Relaxed structures: Mo4S4Se3Te

In Mo4S4Se3Te, one Mo atom in 12 (site 1 of 4) was replaced by In, Ta or Bi. All runs used one cell of 36 atoms, in which the atoms and the lattice relaxed.

In substituting for Mo (site 1 of 4) in Mo4S4Se3Te (P3m1), 1 in 12, spin-polarized, relaxed in PBE+D3(BJ) (VASP):
{"group": "P31m", "cell": {"a": 5.622, "c": 25.329}, "sites": [["In", "1a", 0, 0, 0.4098], ["Mo", "1a", 0, 0, 0.8693], ["Mo", "2b", "1/3", "2/3", 0.3876], ["Mo", "2b", "1/3", "2/3", 0.8693], ["Mo", "3c", 0, 0.6665, 0.1128], ["Mo", "3c", 0, 0.6671, 0.6257], ["S", "1a", 0, 0, 0.0529], ["S", "1a", 0, 0, 0.5655], ["S", "2b", "1/3", "2/3", 0.0529], ["S", "2b", "1/3", "2/3", 0.566], ["S", "3c", 0, 0.6109, 0.4535], ["S", "3c", 0, 0.6667, 0.8093], ["Se", "1a", 0, 0, 0.1801], ["Se", "1a", 0, 0, 0.6929], ["Se", "2b", "1/3", "2/3", 0.18], ["Se", "2b", "1/3", "2/3", 0.6928], ["Se", "3c", 0, 0.6667, 0.9364], ["Te", "3c", 0, 0.6647, 0.3064]]}

Ta substituting for Mo (site 1 of 4) in Mo4S4Se3Te (P3m1), 1 in 12, spin-polarized, relaxed in PBE+D3(BJ) (VASP):
{"group": "P31m", "cell": {"a": 5.63, "c": 24.954}, "sites": [["Mo", "1a", 0, 0, 0.8699], ["Mo", "2b", "1/3", "2/3", 0.3888], ["Mo", "2b", "1/3", "2/3", 0.8699], ["Mo", "3c", 0, 0.6666, 0.6229], ["Mo", "3c", 0, 0.6668, 0.1169], ["S", "1a", 0, 0, 0.0562], ["S", "1a", 0, 0, 0.5624], ["S", "2b", "1/3", "2/3", 0.0562], ["S", "2b", "1/3", "2/3", 0.5623], ["S", "3c", 0, 0.6607, 0.4493], ["S", "3c", 0, 0.6667, 0.8091], ["Se", "1a", 0, 0, 0.1851], ["Se", "1a", 0, 0, 0.691], ["Se", "2b", "1/3", "2/3", 0.185], ["Se", "2b", "1/3", "2/3", 0.691], ["Se", "3c", 0, 0.6667, 0.938], ["Ta", "1a", 0, 0, 0.3905], ["Te", "3c", 0, 0.6626, 0.3099]]}

Bi substituting for Mo (site 1 of 4) in Mo4S4Se3Te (P3m1), 1 in 12, relaxed in PBE+D3(BJ) (VASP):
{"group": "P31m", "cell": {"a": 5.654, "c": 25.32}, "sites": [["Bi", "1a", 0, 0, 0.4107], ["Mo", "1a", 0, 0, 0.8694], ["Mo", "2b", "1/3", "2/3", 0.386], ["Mo", "2b", "1/3", "2/3", 0.8694], ["Mo", "3c", 0, 0.6665, 0.1124], ["Mo", "3c", 0, 0.6673, 0.6263], ["S", "1a", 0, 0, 0.0528], ["S", "1a", 0, 0, 0.5661], ["S", "2b", "1/3", "2/3", 0.0527], ["S", "2b", "1/3", "2/3", 0.567], ["S", "3c", 0, 0.5882, 0.4538], ["S", "3c", 0, 0.6667, 0.8096], ["Se", "1a", 0, 0, 0.1795], ["Se", "1a", 0, 0, 0.6933], ["Se", "2b", "1/3", "2/3", 0.1794], ["Se", "2b", "1/3", "2/3", 0.6932], ["Se", "3c", 0, 0.6667, 0.9363], ["Te", "3c", 0, 0.6663, 0.3058]]}
